Trigonal CoPd2CuSn4 from first principles

CoPd2CuSn4 was built from CoAu2CuSn4 (P3m1; itself made from SnCu by substitution) by replacing Au by Pd.

Method
r2SCAN: meta-GGA DFT (our DFT code), gave the structure
HSE06: hybrid DFT (our DFT code), at the r2SCAN geometry
PBEsol: plane-wave DFT (our DFT code), relaxed for itself
PET-OMat-S: machine-learned potential, relaxed for itself

Computing times, on virtual CPUs of a shared AMD EPYC server
Method | k-points | One run
r2SCAN (our DFT code) | 11×11×4 | 2.4 min on 1 CPU
r2SCAN (GPAW) | 11×11×4 | not given
PBEsol (our DFT code) | 11×11×4 | 1.7 min on 1 CPU
MVS (VASP) | 11×11×4 | not given
r2SCAN+rVV10 (our DFT code) | 11×11×4 | 98 s on 1 CPU
HSE06 (our DFT code) | 9×9×3 | 1.9 min on 6 CPUs
HISS (our DFT code) | 9×9×3 | 2 min on 6 CPUs
PET-OMat-S | n/a | under 1 s on 1 CPU
One run is the wall time to compute the 8-atom cell from scratch, at fixed geometry with those k-points, plus any analysis of its bands, orbitals and charges, which differs between methods.

The properties listed below are for a state with no moment on Co. HSE06 tends to make a metal's bands too wide and its moments too large, so a GGA is often nearer to measurement. The density of states is a broadened average over interpolated bands, and can be 20% or more from the value at the Fermi level itself.

Properties
Method | Formation energy (eV/atom) | Volume per atom (Å³) | Bulk modulus (GPa) | Density of states at E_F (states/eV per atom)
r2SCAN | −0.202 | 18.84 | n/a | 0.54
HSE06 | n/a | n/a | n/a | 0.42
PBEsol | −0.305 | 18.51 | n/a | 0.56
PET-OMat-S | −0.264 | 19.41 | 98 | n/a

It has no band gap in r2SCAN. It has none in HSE06 or HISS either.

Stability
At 0 K, PET-OMat-S finds no imaginary vibration in a supercell of 32 atoms.

Structure
The crystal is trigonal (P3m1). Its primitive cell in POSCAR format:
CoPd2CuSn4
1.0
4.0509 0 0
-2.0254 3.5082 0
0 0 10.6058
Co Cu Sn Pd
1 1 4 2
Direct
0 0 0.7422
0 0 0.5085
0.3333 0.6667 0.1222
0.6667 0.3333 0.3873
0.3333 0.6667 0.6372
0.6667 0.3333 0.8532
0 0 0.9922
0 0 0.2573